Relaxed structures: Na2TaNbO6

One point defect at a time was put into Na2TaNbO6: Nb vacancy; Ta interstitial. The perfect cell has 40 atoms. Its lattice was held, and the atoms relaxed.

A neutral Nb vacancy in Na2TaNbO6 (R3), 40-atom cell, spin-polarized, relaxed in PBE:
{"group": "R3", "cell": {"a": 10.765, "c": 15.916}, "sites": [["Na", "3a", 0, 0, 0.3576], ["Na", "3a", 0, 0, 0.6548], ["Na", "9b", 0.0016, 0.4943, 0.6405], ["Na", "9b", 0.1617, 0.8281, 0.6968], ["Nb", "9b", 0.0026, 0.5027, 0.848], ["O", "9b", 0.0017, 0.3015, 0.5701], ["O", "9b", 0.005, 0.8025, 0.5745], ["O", "9b", 0.0241, 0.865, 0.2356], ["O", "9b", 0.0317, 0.1718, 0.0944], ["O", "9b", 0.0404, 0.674, 0.0941], ["O", "9b", 0.1416, 0.4662, 0.094], ["O", "9b", 0.1683, 0.703, 0.5733], ["O", "9b", 0.1742, 0.0304, 0.7566], ["Ta", "3a", 0, 0, 0.1493], ["Ta", "9b", 0.1669, 0.3342, 0.4849]]}

A neutral Ta interstitial in Na2TaNbO6 (R3), 40-atom cell, spin-polarized, relaxed in PBE:
41
Lattice="-5.3824 -3.1076 5.3055 5.3824 -3.1076 5.3055 0 6.2151 5.3055" pbc="T T T"
Ta -0.051 0.165 2.543
O 1.712 0.283 3.72
O -0.601 -1.421 3.91
O -0.89 1.356 3.999
Na 2.693 -1.466 4.865
Na -2.73 -1.439 4.864
Na 0.01 3.249 5.363
Na -0.042 0.089 5.792
O 1.144 -1.684 6.672
O 3.482 0.126 6.689
O -1.64 -2.706 6.792
O -4.362 -1.607 6.772
O 3.658 -2.949 6.89
O -2.11 0.069 6.876
O 0.969 1.895 6.888
O -1.669 2.979 6.918
O 0.606 4.662 6.991
Ta 0.167 -2.952 7.637
Ta -2.699 1.643 7.795
Ta 2.617 1.619 7.77
Nb 2.899 -1.383 8.042
Nb 5.257 -0.139 7.961
Nb -2.62 -1.531 8.127
Nb -0.012 3.255 8.32
O 1.624 -2.832 8.952
O -0.909 -1.696 8.977
O 2.02 0.148 8.98
O 4.38 1.661 9.043
O -0.638 -4.558 9.076
O -3.5 0.065 9.068
O -1.159 1.864 9.136
O -3.753 2.896 9.074
O 1.686 2.889 9.141
Na -0.003 0.101 10.178
Na 0.094 -2.953 10.571
Na 2.683 1.579 11.014
Na -2.721 1.686 11.116
O 0.603 1.528 12.122
O 0.891 -1.396 12.201
O -1.652 -0.117 12.225
Ta -0.053 0.13 13.477
